Ni2AuAgSb4 (P2/m)

Ni2AuAgSb4 was derived from Ni2AuAgSn4 (P2/m; itself made from NiAuSn2 by substitution) by replacing Sn by Sb.

How was it computed?
We optimised the atoms and lattice with plane-wave r2SCAN in our DFT code, keeping the symmetry. For comparison we relaxed it with PBEsol (our DFT code), the machine-learned potential PET-OMat-S and BEEF-vdW (VASP).

Computing times, on virtual CPUs of a shared AMD EPYC server
Method | k-points | One run
r2SCAN (our DFT code) | 7×9×5 | 2.1 min on 1 CPU
PBEsol (our DFT code) | 7×9×5 | 86 s on 1 CPU
BEEF-vdW (VASP) | 7×9×5 | not given
r2SCAN+rVV10 (our DFT code) | 7×9×5 | 85 s on 1 CPU
PET-OMat-S | n/a | under 1 s on 1 CPU
PBEsol+DMFT (w2dynamics) | 8×6×6 | not given
One run is the wall time to compute the 8-atom cell from scratch, at fixed geometry with those k-points, plus any analysis of its bands, orbitals and charges, which differs between methods. DMFT's k-points and times are for primitive cells, which can have fewer atoms, and one run covers its bands and all the iterations of its loop.

The properties listed below are for a state with no moment on Ni. BEEF-vdW is a GGA with nonlocal correlation for dispersion forces, fitted with surface chemistry in mind. The density of states is a broadened average over interpolated bands, and can be 20% or more from the value at the Fermi level itself.

Where are the atoms?
The crystal is monoclinic, P2/m (No. 10), with a = 5.479 Å, b = 4.158 Å, c = 7.182 Å, β = 90.0°. Its sites are Ni 1a (0, 0, 0), 1f (0, 1/2, 1/2); Ag 1d (1/2, 0, 0); Sb 2n (0.197, 1/2, 0.167), 2m (0.201, 0, 0.666); Au 1h (1/2, 1/2, 1/2).

What does the calculation predict?
Formation energy (eV/atom): r2SCAN gives −0.116, PBEsol gives −0.160, PET-OMat-S gives −0.154, BEEF-vdW gives −0.114
Volume per atom (Å³): r2SCAN gives 20.46, PBEsol gives 19.93, PET-OMat-S gives 20.92, BEEF-vdW gives 21.52
Bulk modulus (GPa): r2SCAN gives 95, PBEsol gives 103, PET-OMat-S gives 88
Density of states at E_F (states/eV per atom): r2SCAN gives 0.35, PBEsol gives 0.37, BEEF-vdW gives 0.39
Shear modulus (GPa): r2SCAN gives 29, PBEsol gives 31, PET-OMat-S gives 29
Debye temperature from elasticity (K): r2SCAN gives 218, PBEsol gives 225, PET-OMat-S gives 217
Highest phonon at Γ (cm⁻¹): PBEsol gives 212, PET-OMat-S gives 202

It has no band gap in r2SCAN, and the states at the Fermi level are mainly Sb p and Ni d. Dynamical mean-field theory (PBEsol+DMFT in w2dynamics; U = 8.5 eV and J = 0.93 eV on Ni d; a static U of 2 eV on Sb p) describes the paramagnet at 600 K. Such results depend on U and J, and some true Mott insulators stay metals. The paramagnet is a Fermi liquid. It has a mass enhancement of 1.1 and no large unscreened d moment.

What is known of its stability?
At 0 K, PBEsol finds no imaginary vibration at the zone centre.